Relaxed structures: FePt3

In FePt3, one Pt atom in 24 (site 1 of 2) was replaced by Pd or Ag. All runs used one cell of 32 atoms, in which the atoms and the lattice relaxed.

Pd substituting for Pt (site 1 of 2) in FePt3 (P4/mmm), 1 in 24, spin-polarized, relaxed in r2SCAN:
{"group": "Immm", "cell": {"a": 7.797, "b": 7.804, "c": 15.395}, "sites": [["Fe", "8l", 0, 0.2498, 0.125], ["Fe", "8l", 0, 0.2499, 0.375], ["Pd", "2d", 0, 0.5, 0], ["Pt", "2a", 0, 0, 0], ["Pt", "2b", 0, 0.5, 0.5], ["Pt", "2c", 0, 0, 0.5], ["Pt", "4i", 0, 0, 0.2493], ["Pt", "4j", 0, 0.5, 0.2494], ["Pt", "8k", 0.25, 0.25, 0.25], ["Pt", "8m", 0.2494, 0.5, 0.3751], ["Pt", "8m", 0.2496, 0, 0.3752], ["Pt", "8n", 0.2496, 0.2504, 0]]}

Pd substituting for Pt (site 1 of 2) in FePt3 (P4/mmm), 1 in 24, spin-polarized, relaxed in PBEsol:
{"group": "Immm", "cell": {"a": 7.734, "b": 7.74, "c": 15.291}, "sites": [["Fe", "8l", 0, 0.2501, 0.125], ["Fe", "8l", 0, 0.2502, 0.3751], ["Pd", "2c", 0, 0, 0.5], ["Pt", "2a", 0, 0, 0], ["Pt", "2b", 0, 0.5, 0.5], ["Pt", "2d", 0, 0.5, 0], ["Pt", "4i", 0, 0, 0.2505], ["Pt", "4j", 0, 0.5, 0.2505], ["Pt", "8k", 0.25, 0.25, 0.25], ["Pt", "8m", 0.2496, 0, 0.1249], ["Pt", "8m", 0.2498, 0.5, 0.1248], ["Pt", "8n", 0.2497, 0.2496, 0.5]]}

Ag substituting for Pt (site 1 of 2) in FePt3 (P4/mmm), 1 in 24, spin-polarized, relaxed in r2SCAN:
{"group": "Immm", "cell": {"a": 7.807, "b": 7.824, "c": 15.408}, "sites": [["Ag", "2d", 0, 0.5, 0], ["Fe", "8l", 0, 0.2461, 0.1266], ["Fe", "8l", 0, 0.2498, 0.3751], ["Pt", "2a", 0, 0, 0], ["Pt", "2b", 0, 0.5, 0.5], ["Pt", "2c", 0, 0, 0.5], ["Pt", "4i", 0, 0, 0.2479], ["Pt", "4j", 0, 0.5, 0.2489], ["Pt", "8k", 0.25, 0.25, 0.25], ["Pt", "8m", 0.2475, 0, 0.3747], ["Pt", "8m", 0.2484, 0.5, 0.3753], ["Pt", "8n", 0.2498, 0.2499, 0]]}

Ag substituting for Pt (site 1 of 2) in FePt3 (P4/mmm), 1 in 24, spin-polarized, relaxed in PBEsol:
{"group": "Immm", "cell": {"a": 7.745, "b": 7.756, "c": 15.305}, "sites": [["Ag", "2a", 0, 0, 0], ["Fe", "8l", 0, 0.2502, 0.375], ["Fe", "8l", 0, 0.2533, 0.1263], ["Pt", "2b", 0, 0.5, 0.5], ["Pt", "2c", 0, 0, 0.5], ["Pt", "2d", 0, 0.5, 0], ["Pt", "4i", 0, 0, 0.2491], ["Pt", "4j", 0, 0.5, 0.2483], ["Pt", "8k", 0.25, 0.25, 0.25], ["Pt", "8m", 0.2477, 0.5, 0.3747], ["Pt", "8m", 0.2489, 0, 0.3752], ["Pt", "8n", 0.2496, 0.2498, 0.5]]}
